Relaxed structures: InB2N3

In InB2N3, one B atom in 16 (site 2 of 2) was replaced by Be, Si or Ge. All runs used one cell of 48 atoms, in which the atoms and the lattice relaxed.

Be substituting for B (site 2 of 2) in InB2N3 (Cmc21), 1 in 16, relaxed in PBEsol:
48
Lattice="-5.547 0.0048 4.4657 -5.5461 -0.0057 -4.4645 4.1593 -8.0902 -0.0101" pbc="T T T"
N -5.521 -1.272 -3.851
B -5.508 -1.5 -2.268
B -2.809 -1.498 -2.27
B 0 -7.455 -2.199
B -2.763 -7.44 -2.179
In -4.158 -4.778 -2.123
In -1.376 -4.773 -2.105
N -5.54 -3.081 -2.024
N -2.776 -3.078 -2.035
N -4.159 -0.846 -1.721
N -4.147 -6.806 -1.58
N -1.376 -6.819 -1.585
N 1.374 -6.816 -1.586
N -6.917 -0.825 -1.612
B -6.937 -6.573 -0.001
B -4.157 -6.573 0.001
B -1.363 -6.583 0.018
B 1.361 -6.584 0.018
Be -4.161 -0.688 0.041
B -9.706 -0.647 0.028
In -8.316 -3.312 0.14
In -5.553 -3.324 0.103
In -2.779 -3.312 0.093
In 0.001 -3.316 0.138
B -6.954 -0.675 0.062
B -1.366 -0.676 0.061
N -6.935 -5.019 0.243
N -4.161 -5.006 0.248
N -1.402 -5.001 0.22
N 1.4 -5.008 0.225
N -5.547 -7.25 0.594
N -2.777 -7.265 0.621
N 2.775 -7.269 0.621
N -8.345 -1.262 0.613
N -0.002 -7.179 0.666
N -5.68 -1.338 0.679
N -2.642 -1.335 0.679
B -5.597 -1.525 2.226
B -2.723 -1.525 2.226
B -2.784 -7.431 2.286
B -0.003 -7.417 2.255
In -1.397 -4.759 2.343
In -4.159 -4.758 2.369
N -5.546 -3.08 2.505
N -2.773 -3.079 2.508
N -4.161 -0.811 2.826
N -1.401 -6.797 2.88
N -6.949 -0.818 2.854

Si substituting for B (site 2 of 2) in InB2N3 (Cmc21), 1 in 16, relaxed in PBEsol:
48
Lattice="-5.5845 0.0006 4.4243 -5.5846 -0.0032 -4.4244 4.1865 -8.2126 -0.0034" pbc="T T T"
N -5.574 -1.279 -3.807
B -5.6 -1.55 -2.255
B -2.778 -1.55 -2.255
B -2.794 -7.552 -2.16
B -0.001 -7.529 -2.2
In -4.188 -4.843 -2.091
In -1.399 -4.831 -2.077
N -5.587 -3.096 -2.007
N -2.793 -3.091 -2.002
N -4.19 -0.846 -1.705
N -4.187 -6.938 -1.561
N -1.396 -6.936 -1.567
N 1.392 -6.943 -1.568
N -6.977 -0.831 -1.598
B -6.982 -6.674 0.004
B -4.191 -6.686 0.001
B -1.429 -6.638 0.001
B 1.426 -6.637 -0.003
B -9.775 -0.661 0.045
B -7.032 -0.661 0.049
B -1.342 -0.657 0.048
In -8.374 -3.381 0.132
In -5.585 -3.44 0.128
In -2.802 -3.426 0.13
In 0.002 -3.383 0.137
Si -4.189 -0.681 0.055
N -6.988 -5.12 0.232
N -4.19 -5.143 0.229
N -1.406 -5.099 0.215
N 1.411 -5.098 0.199
N -5.588 -7.38 0.606
N -2.802 -7.383 0.615
N 2.801 -7.377 0.615
N -8.388 -1.277 0.617
N -0.004 -7.269 0.668
N -5.704 -1.325 0.671
N -2.671 -1.316 0.671
B -5.628 -1.557 2.239
B -2.746 -1.554 2.237
B -2.795 -7.551 2.264
B -0.002 -7.524 2.304
In -1.398 -4.833 2.349
In -4.189 -4.833 2.351
N -5.587 -3.105 2.444
N -2.789 -3.103 2.436
N -6.981 -0.828 2.827
N -4.19 -0.824 2.813
N -1.402 -6.925 2.864

Ge substituting for B (site 2 of 2) in InB2N3 (Cmc21), 1 in 16, relaxed in PBEsol:
48
Lattice="-5.6116 0.0044 4.4539 -5.6114 -0.0053 -4.4537 4.208 -8.1913 -0.0089" pbc="T T T"
N -5.589 -1.276 -3.849
B -5.614 -1.55 -2.296
B -2.806 -1.546 -2.297
B -2.803 -7.53 -2.176
B 0 -7.502 -2.236
In -4.202 -4.842 -2.114
In -1.392 -4.802 -2.087
N -5.61 -3.103 -2.055
N -2.804 -3.089 -2.054
N -4.213 -0.85 -1.79
N -4.202 -6.926 -1.572
N -1.399 -6.899 -1.579
N 1.392 -6.915 -1.585
N -6.995 -0.828 -1.604
B -4.209 -6.68 -0.004
B -7.011 -6.632 0.006
B -1.437 -6.601 0.007
B 1.431 -6.602 -0.008
B -9.827 -0.654 0.034
In -8.409 -3.377 0.146
In -5.584 -3.441 0.1
In -2.838 -3.415 0.097
B -7.086 -0.662 0.058
Ge -4.212 -0.732 0.058
B -1.326 -0.65 0.056
N -4.204 -5.164 0.227
N -1.426 -5.064 0.228
N 1.424 -5.075 0.193
In 0.004 -3.385 0.153
N -7.011 -5.085 0.255
N -5.618 -7.353 0.596
N -2.813 -7.365 0.618
N 2.821 -7.346 0.616
N -8.446 -1.268 0.603
N -0.007 -7.202 0.69
N -5.837 -1.38 0.705
N -2.58 -1.358 0.706
B -2.815 -7.522 2.277
B -0.002 -7.492 2.317
In -4.208 -4.797 2.347
B -5.692 -1.573 2.267
B -2.72 -1.569 2.261
In -1.416 -4.797 2.36
N -5.615 -3.105 2.517
N -2.799 -3.099 2.501
N -4.218 -0.812 2.816
N -1.41 -6.875 2.883
N -7.024 -0.816 2.852
